Relaxed structures: MgVO3

In MgVO3, one Mg atom in 6 was replaced by Na, Al or Ga. All runs used one cell of 30 atoms, in which the atoms and the lattice relaxed.

Na substituting for Mg in MgVO3 (Cmcm), 1 in 6, spin-polarized, relaxed in r2SCAN:
30
Lattice="5.3023 0 5.2067 2.6487 -5.1011 -5.2042 2.6487 5.1011 -5.2042" pbc="T T T"
Mg 5.268 0.788 -7.749
O 3.934 0.007 -6.451
O 6.684 0.123 -6.441
O 9.224 0.08 -6.419
O 5.332 -2.746 -5.309
Mg 5.318 -0.791 -5.135
V 2.649 0.645 -5.138
V 7.961 0.709 -5.091
O 2.649 2.311 -5.138
Mg 2.649 4.282 -5.138
O 4.024 -5.021 -3.854
O 3.834 -0.155 -3.896
O 6.784 -0.163 -3.885
O 9.236 -0.035 -3.828
O 2.554 -2.384 -2.563
V 2.622 -0.744 -2.551
O 8.045 -2.384 -2.506
V 7.978 -0.744 -2.518
Na 5.3 0.889 -2.534
O 5.3 3.002 -2.534
V 5.3 4.597 -2.534
O 3.816 -0.163 -1.184
O 6.766 -0.155 -1.173
O 1.364 -0.035 -1.241
V 2.639 0.709 0.023
Mg 5.282 -0.791 0.066
O 5.267 -2.746 0.241
O 6.666 0.007 1.383
O 3.916 0.123 1.372
Mg 5.332 0.788 2.68

Na substituting for Mg in MgVO3 (Cmcm), 1 in 6, spin-polarized, relaxed in PBEsol:
30
Lattice="5.295 0 5.1941 2.6443 -5.1201 -5.1909 2.6443 5.1201 -5.1909" pbc="T T T"
Mg 5.261 0.804 -7.729
O 3.923 0.006 -6.435
O 6.673 0.132 -6.415
O 5.326 -2.772 -5.299
Mg 5.309 -0.811 -5.126
V 2.644 0.64 -5.124
V 7.948 0.701 -5.075
O 2.644 2.307 -5.124
Mg 2.644 4.284 -5.124
O 4.018 -5.028 -3.851
O 3.826 -0.155 -3.885
O 6.775 -0.169 -3.874
O 9.218 -0.038 -3.817
O 2.549 -2.382 -2.561
O 8.034 -2.382 -2.494
V 2.62 -0.741 -2.543
V 7.964 -0.741 -2.512
Na 5.292 0.912 -2.527
O 5.292 3.023 -2.527
V 5.292 4.621 -2.527
O 6.566 -5.028 -1.204
O 3.809 -0.169 -1.181
O 6.758 -0.155 -1.17
O 1.365 -0.038 -1.238
V 2.635 0.701 0.02
Mg 5.275 -0.811 0.071
O 5.258 -2.772 0.244
O 6.661 0.006 1.38
O 3.911 0.132 1.36
Mg 5.322 0.804 2.674

Na substituting for Mg in MgVO3 (Cmcm), 1 in 6, spin-polarized, relaxed in r2SCAN+D3(BJ)-ATM:
30
Lattice="5.2891 0 5.1963 2.6422 -5.089 -5.1939 2.6422 5.089 -5.1939" pbc="T T T"
Mg 5.253 0.784 -7.734
O 3.925 0.007 -6.438
O 6.666 0.122 -6.429
O 9.202 0.08 -6.407
O 5.322 -2.736 -5.306
Mg 5.303 -0.789 -5.125
V 2.642 0.646 -5.127
V 7.94 0.709 -5.08
O 2.642 2.311 -5.127
Mg 2.642 4.272 -5.127
O 3.827 -0.153 -3.887
O 6.764 -0.163 -3.878
O 4.014 -5.009 -3.845
O 9.214 -0.036 -3.822
O 2.548 -2.383 -2.56
O 8.026 -2.383 -2.498
V 2.616 -0.745 -2.546
V 7.957 -0.745 -2.512
Na 5.287 0.886 -2.529
O 5.287 2.992 -2.529
V 5.287 4.586 -2.529
O 3.809 -0.163 -1.18
O 6.747 -0.153 -1.171
O 1.36 -0.036 -1.237
V 2.634 0.709 0.022
Mg 5.27 -0.789 0.067
O 5.252 -2.736 0.247
O 6.649 0.007 1.38
O 3.908 0.122 1.371
Mg 5.321 0.784 2.676

Al substituting for Mg in MgVO3 (Cmcm), 1 in 6, spin-polarized, relaxed in r2SCAN:
30
Lattice="5.1387 0 5.1498 2.6944 -5.0168 -5.275 2.6944 5.0168 -5.275" pbc="T T T"
Mg 5.366 0.72 -7.831
O 9.168 0.056 -6.629
O 6.638 -0.11 -6.49
O 3.913 0.024 -6.505
V 7.883 0.69 -5.306
O 5.299 -2.681 -5.175
Mg 5.283 -0.761 -5.216
V 2.693 0.758 -5.208
O 2.693 2.391 -5.208
Mg 2.693 4.331 -5.208
O 9.1 -0.046 -3.982
O 4.052 -4.961 -3.912
O 3.983 0.07 -3.867
O 6.562 0.107 -3.868
O 7.817 -2.344 -2.669
V 7.842 -0.696 -2.666
O 2.708 -2.344 -2.597
V 2.683 -0.696 -2.6
Al 5.263 0.756 -2.633
O 5.263 2.466 -2.633
V 5.263 4.257 -2.633
O 3.963 0.107 -1.398
O 6.542 0.07 -1.399
O 1.425 -0.046 -1.284
O 5.226 -2.681 -0.092
Mg 5.242 -0.761 -0.05
V 2.642 0.69 0.04
O 3.888 -0.11 1.224
O 6.612 0.024 1.239
Mg 5.159 0.72 2.565

Al substituting for Mg in MgVO3 (Cmcm), 1 in 6, spin-polarized, relaxed in PBEsol:
30
Lattice="5.1585 0 5.1714 2.6601 -5.018 -5.2525 2.6601 5.018 -5.2525" pbc="T T T"
O 6.685 0.008 -9.114
Mg 5.307 0.737 -7.79
O 9.113 0.008 -6.591
O 6.628 -0.13 -6.485
O 3.878 -0.006 -6.482
V 7.855 0.684 -5.272
Mg 5.252 -0.766 -5.179
V 2.659 0.728 -5.186
O 2.659 2.379 -5.186
Mg 2.659 4.299 -5.186
O 5.265 -2.683 -5.093
O 9.066 -0.007 -3.937
O 3.962 0.085 -3.819
O 6.537 0.14 -3.848
O 7.771 -2.327 -2.658
V 2.665 -0.677 -2.566
V 7.813 -0.677 -2.634
Al 5.239 0.754 -2.6
O 5.239 2.505 -2.6
V 5.239 4.239 -2.6
O 2.706 -2.327 -2.542
O 3.941 0.14 -1.352
O 6.515 0.085 -1.38
O 1.412 -0.007 -1.263
O 5.213 -2.683 -0.107
Mg 5.226 -0.766 -0.021
V 2.623 0.684 0.072
O 3.849 -0.13 1.285
O 6.599 -0.006 1.282
Mg 5.171 0.737 2.59

Al substituting for Mg in MgVO3 (Cmcm), 1 in 6, spin-polarized, relaxed in r2SCAN+D3(BJ)-ATM:
30
Lattice="5.1241 0 5.136 2.6918 -5.0053 -5.2659 2.6918 5.0053 -5.2659" pbc="T T T"
Mg 5.359 0.716 -7.818
O 9.153 0.059 -6.622
O 6.627 -0.114 -6.482
O 3.911 0.027 -6.495
V 7.869 0.689 -5.3
O 5.292 -2.671 -5.165
Mg 5.275 -0.758 -5.208
V 2.691 0.758 -5.199
O 2.691 2.39 -5.199
Mg 2.691 4.323 -5.199
O 9.084 -0.049 -3.98
O 4.044 -4.946 -3.906
O 3.976 0.068 -3.863
O 6.55 0.109 -3.865
O 7.802 -2.343 -2.667
V 7.827 -0.696 -2.666
O 2.704 -2.343 -2.595
V 2.678 -0.696 -2.597
Al 5.253 0.752 -2.631
O 5.253 2.461 -2.631
V 5.253 4.248 -2.631
O 3.956 0.109 -1.397
O 6.529 0.068 -1.4
O 1.421 -0.049 -1.282
O 5.213 -2.671 -0.097
Mg 5.231 -0.758 -0.054
V 2.637 0.689 0.038
O 3.878 -0.114 1.22
O 6.595 0.027 1.232
Mg 5.147 0.716 2.556

Ga substituting for Mg in MgVO3 (Cmcm), 1 in 6, spin-polarized, relaxed in r2SCAN:
30
Lattice="5.1624 0 5.1603 2.7066 -5.0409 -5.2864 2.7066 5.0409 -5.2864" pbc="T T T"
Mg 5.382 0.727 -7.853
O 9.215 0.082 -6.637
O 6.673 -0.072 -6.508
O 3.94 0.029 -6.526
V 7.932 0.698 -5.307
O 5.326 -2.694 -5.239
Mg 5.317 -0.77 -5.244
V 2.706 0.749 -5.219
O 2.706 2.387 -5.219
Mg 2.706 4.337 -5.219
O 9.153 -0.06 -3.993
O 4.065 -4.959 -3.928
O 3.973 0.018 -3.9
O 6.629 0.061 -3.899
O 7.89 -2.362 -2.668
V 7.902 -0.716 -2.67
O 2.683 -2.362 -2.611
V 2.672 -0.716 -2.608
Ga 5.287 0.788 -2.639
O 5.287 2.555 -2.639
V 5.287 4.343 -2.639
O 6.601 0.018 -1.378
O 3.945 0.061 -1.38
O 1.42 -0.06 -1.285
O 5.247 -2.694 -0.039
Mg 5.256 -0.77 -0.034
V 2.642 0.698 0.029
O 3.9 -0.072 1.23
O 6.634 0.029 1.248
Mg 5.191 0.727 2.575

Ga substituting for Mg in MgVO3 (Cmcm), 1 in 6, spin-polarized, relaxed in PBEsol:
30
Lattice="5.2345 0 5.211 2.633 -5.0552 -5.2267 2.633 5.0552 -5.2267" pbc="T T T"
O 6.641 -0.004 -9.064
Mg 5.264 0.758 -7.763
O 3.871 -0.015 -6.461
O 6.644 -0.041 -6.463
O 9.125 -0.004 -6.498
Mg 5.255 -0.77 -5.163
V 2.633 0.709 -5.16
V 7.888 0.702 -5.19
O 2.633 2.37 -5.16
Mg 2.633 4.293 -5.16
O 5.252 -2.698 -5.122
O 9.112 0.003 -3.866
O 3.916 0.038 -3.813
O 6.598 0.06 -3.834
O 7.844 -2.348 -2.582
V 7.871 -0.7 -2.567
Ga 5.25 0.774 -2.554
O 5.25 2.619 -2.554
V 5.25 4.322 -2.554
O 2.656 -2.348 -2.527
V 2.629 -0.7 -2.541
O 6.584 0.038 -1.296
O 3.902 0.06 -1.275
O 1.388 0.003 -1.243
O 5.248 -2.698 0.013
Mg 5.245 -0.77 0.054
V 2.612 0.702 0.081
O 3.857 -0.041 1.354
O 6.629 -0.015 1.352
Mg 5.237 0.758 2.654

Ga substituting for Mg in MgVO3 (Cmcm), 1 in 6, spin-polarized, relaxed in r2SCAN+D3(BJ)-ATM:
30
Lattice="5.148 0 5.1465 2.7042 -5.0292 -5.2774 2.7042 5.0292 -5.2774" pbc="T T T"
Mg 5.375 0.723 -7.842
O 6.662 -0.073 -6.499
O 3.937 0.032 -6.516
V 7.918 0.698 -5.3
O 5.317 -2.685 -5.237
Mg 5.308 -0.766 -5.237
V 2.703 0.749 -5.21
O 2.703 2.386 -5.21
Mg 2.703 4.329 -5.21
O 9.137 -0.065 -3.991
O 4.057 -4.942 -3.922
O 3.967 0.015 -3.895
O 6.616 0.061 -3.895
O 7.875 -2.362 -2.663
V 7.887 -0.717 -2.669
O 2.679 -2.362 -2.611
V 2.668 -0.717 -2.605
Ga 5.277 0.785 -2.637
O 5.277 2.55 -2.637
V 5.277 4.335 -2.637
O 6.497 -4.942 -1.352
O 6.587 0.015 -1.379
O 3.938 0.061 -1.379
O 1.417 -0.065 -1.284
O 5.237 -2.685 -0.037
Mg 5.246 -0.766 -0.037
V 2.636 0.698 0.026
O 3.892 -0.073 1.225
O 6.617 0.032 1.242
Mg 5.179 0.723 2.567
